Relaxed structures: MgCO3

A uniaxial stress strained MgCO3 along [1-100]. Positive strain is tensile. The atoms and the rest of the lattice relaxed, so that the only stress is the imposed one.

MgCO3 (R-3c), relaxed in r2SCAN (VASP):
{"group": "R-3c", "cell": {"a": 4.634, "c": 14.891}, "sites": [["C", "6a", 0, 0, 0.25], ["Mg", "6b", 0, 0, 0], ["O", "18e", 0, 0.2782, 0.75]]}

MgCO3 (R-3c), -1.5% uniaxial strain along [1-100], relaxed in r2SCAN (VASP):
{"group": "C2/c", "cell": {"a": 7.906, "b": 4.652, "c": 5.657, "beta": 118.18}, "sites": [["C", "4e", 0, 0.2504, 0.75], ["Mg", "4d", 0.25, 0.25, 0.5], ["O", "4e", 0, 0.0267, 0.25], ["O", "8f", 0.1407, 0.3897, 0.7497]]}

MgCO3 (R-3c), -1.5% uniaxial strain along [1-100], relaxed in PBEsol (VASP):
{"group": "C2/c", "cell": {"a": 7.931, "b": 4.667, "c": 5.66, "beta": 118.28}, "sites": [["C", "4e", 0, 0.2505, 0.75], ["Mg", "4d", 0.25, 0.25, 0.5], ["O", "4e", 0, 0.0264, 0.25], ["O", "8f", 0.1406, 0.3897, 0.7497]]}

MgCO3 (R-3c), -3% uniaxial strain along [1-100], relaxed in r2SCAN (VASP):
{"group": "C2/c", "cell": {"a": 7.786, "b": 4.671, "c": 5.679, "beta": 118.1}, "sites": [["C", "4e", 0, 0.2508, 0.75], ["Mg", "4d", 0.25, 0.25, 0.5], ["O", "4e", 0, 0.025, 0.25], ["O", "8f", 0.1423, 0.3903, 0.7494]]}

MgCO3 (R-3c), -3% uniaxial strain along [1-100], relaxed in PBEsol (VASP):
{"group": "C2/c", "cell": {"a": 7.81, "b": 4.687, "c": 5.683, "beta": 118.2}, "sites": [["C", "4e", 0, 0.251, 0.75], ["Mg", "4d", 0.25, 0.25, 0.5], ["O", "4e", 0, 0.0246, 0.25], ["O", "8f", 0.1423, 0.3904, 0.7494]]}

MgCO3 (R-3c), -4.5% uniaxial strain along [1-100], relaxed in r2SCAN (VASP):
{"group": "C2/c", "cell": {"a": 7.666, "b": 4.691, "c": 5.705, "beta": 118.06}, "sites": [["C", "4e", 0, 0.2514, 0.75], ["Mg", "4d", 0.25, 0.25, 0.5], ["O", "4e", 0, 0.0231, 0.25], ["O", "8f", 0.144, 0.3909, 0.7492]]}

MgCO3 (R-3c), -4.5% uniaxial strain along [1-100], relaxed in PBEsol (VASP):
{"group": "C2/c", "cell": {"a": 7.69, "b": 4.708, "c": 5.711, "beta": 118.18}, "sites": [["C", "4e", 0, 0.2516, 0.75], ["Mg", "4d", 0.25, 0.25, 0.5], ["O", "4e", 0, 0.0226, 0.25], ["O", "8f", 0.1439, 0.3911, 0.7492]]}

MgCO3 (R-3c), -4.5% uniaxial strain along [1-100], other dimensions held, relaxed in r2SCAN (VASP):
{"group": "C2/c", "cell": {"a": 7.665, "b": 4.634, "c": 5.583, "beta": 117.24}, "sites": [["C", "4e", 0, 0.2487, 0.75], ["Mg", "4d", 0.25, 0.25, 0.5], ["O", "4e", 0, 0.474, 0.25], ["O", "8f", 0.1443, 0.1078, 0.7507]]}

MgCO3 (R-3c), -4.5% uniaxial strain along [1-100], other dimensions held, relaxed in PBEsol (VASP):
{"group": "C2/c", "cell": {"a": 7.689, "b": 4.648, "c": 5.584, "beta": 117.32}, "sites": [["C", "4e", 0, 0.2485, 0.75], ["Mg", "4d", 0.25, 0.25, 0.5], ["O", "4e", 0, 0.4744, 0.25], ["O", "8f", 0.1443, 0.1076, 0.7508]]}
